Relaxed structures: Cu2SnS3

The amount of Hg in Cu2SnS3 was varied, by putting it in place of one Cu atom (site 2 of 2) in cells of 36 and 12 atoms. In each cell the atoms and the lattice relaxed.

Hg substituting for Cu (site 2 of 2) in Cu2SnS3 (Cc), 8.33% Hg, relaxed in PBE (VASP):
36
Lattice="-1.0974 -5.8462 -6.4287 -1.0965 5.8556 -6.4376 9.0531 0.0055 -6.4322" pbc="T T T"
S 6.983 1.069 -16.71
Sn 5.671 -1.043 -16.06
S 2.267 1.018 -13.714
S 5.831 3.08 -13.703
S 5.83 -1.066 -13.496
Cu 1.354 -0.933 -12.886
Sn 4.595 1.11 -12.878
Sn 7.936 -4.832 -12.825
Cu 4.619 -2.947 -12.785
S 1.22 -0.795 -10.562
S 7.868 2.77 -10.558
S 4.716 -3.065 -10.472
S 4.471 4.859 -10.488
S 7.847 -0.98 -10.419
S 1.344 2.802 -10.429
S 4.683 1.087 -10.298
Sn 3.521 -1.079 -9.654
Cu 3.617 -4.892 -9.581
Cu 6.854 -2.902 -9.576
Cu 0.157 1.02 -9.556
Cu 3.49 2.974 -9.561
Hg 0.017 -2.791 -9.487
Cu 6.882 0.92 -9.537
S -0.056 0.974 -7.246
S 6.704 0.996 -7.236
S 3.58 3.063 -7.249
S 3.563 -1.081 -7.09
S 0.2 4.757 -7.097
S 0.188 -2.782 -6.951
Sn 2.309 1.08 -6.511
Cu -1.069 2.897 -6.452
Cu 5.796 -0.954 -6.37
Cu 2.418 -2.961 -6.302
Cu -1.025 -0.898 -6.291
S 2.511 0.917 -3.955
Sn 1.141 -1.122 -3.222

Hg substituting for Cu (site 2 of 2) in Cu2SnS3 (Cc), 25% Hg, relaxed in PBE (VASP):
12
Lattice="6.8774 -0.0238 -0.0013 3.418 5.95 -0.0065 -2.3261 0.0015 6.5879" pbc="T T T"
Cu 3.511 2.929 0.003
Cu 6.969 5.035 0.017
S 3.38 2.811 2.347
S 6.905 5.11 2.377
S 0.222 0.891 2.64
Sn 2.305 4.828 3.339
Cu 2.427 0.963 3.418
Hg 5.698 3.051 3.467
S 2.113 1.013 5.694
S 2.418 4.779 5.87
S 5.838 3.153 5.992
Sn 4.509 1.008 6.568
